Computed properties of Os2Au5Si (Pbam)

This crystal was modelled from Fe2Rh5Si (Pbam) by replacing Rh by Au, then replacing Fe by Os.

How was it computed?
r2SCAN: meta-GGA DFT (our DFT code), gave the structure
HSE06: hybrid DFT (our DFT code), at the r2SCAN geometry
PBEsol: plane-wave DFT (Quantum ESPRESSO), relaxed for itself

Computing times, on virtual CPUs of a shared AMD EPYC server
Method | k-points | One run
r2SCAN (our DFT code) | 6×3×8 | 83 s on 2 CPUs
r2SCAN (VASP) | 6×3×8 | not given
PBEsol (Quantum ESPRESSO) | 6×3×8 | not given
MS0 (VASP) | 6×3×8 | not given
r2SCAN (our DFT code, second run) | 6×3×8 | 46 s on 2 CPUs
HISS (our DFT code) | 6×3×8 | 79 s on 12 CPUs
HSE06 (our DFT code) | 6×3×8 | 68 s on 12 CPUs
One run is the wall time to compute the 16-atom cell from scratch, at fixed geometry with those k-points, plus any analysis of its bands, orbitals and charges, which differs between methods.

An atom moved by 1.0 Å as the cell relaxed, so its bonds may not be those that it was built with. HSE06 tends to make a metal's bands too wide and its moments too large, so a GGA is often nearer to measurement. The density of states is a broadened average over interpolated bands, and can be 20% or more from the value at the Fermi level itself.

What does the calculation predict?
Property | Method and value
Formation energy (eV/atom) | r2SCAN gives 0.345, PBEsol gives 0.292
Volume per atom (Å³) | r2SCAN gives 16.15, PBEsol gives 15.72
Density of states within 0.4 eV of E_F (states/eV per atom) | r2SCAN gives 0.55, HSE06 gives 0.42, PBEsol gives 0.60

It has no band gap in r2SCAN, and the states at the Fermi level are mainly Os d. It has none in HISS or HSE06 either.

What is known of its stability?
At 0 K, the machine-learned potential PET-OMat-S finds no imaginary vibration in a supercell of 64 atoms. In r2SCAN it is unstable against its elements.

Where are the atoms?
The crystal is orthorhombic (Pbam). Its primitive cell in POSCAR format:
Os2Au5Si
1.0
5.6508 0 0
0 11.2862 0
0 0 4.0529
Si Os Au
2 4 10
Direct
0 0.5 0.5
0.5 0 0.5
0.3279 0.0885 0
0.6721 0.9115 0
0.8279 0.4115 0
0.1721 0.5885 0
0 0 0.5
0.5 0.5 0.5
0.3353 0.3537 0
0.6647 0.6463 0
0.8353 0.1463 0
0.1647 0.8537 0
0.9516 0.7287 0.5
0.0484 0.2713 0.5
0.4516 0.7713 0.5
0.5484 0.2287 0.5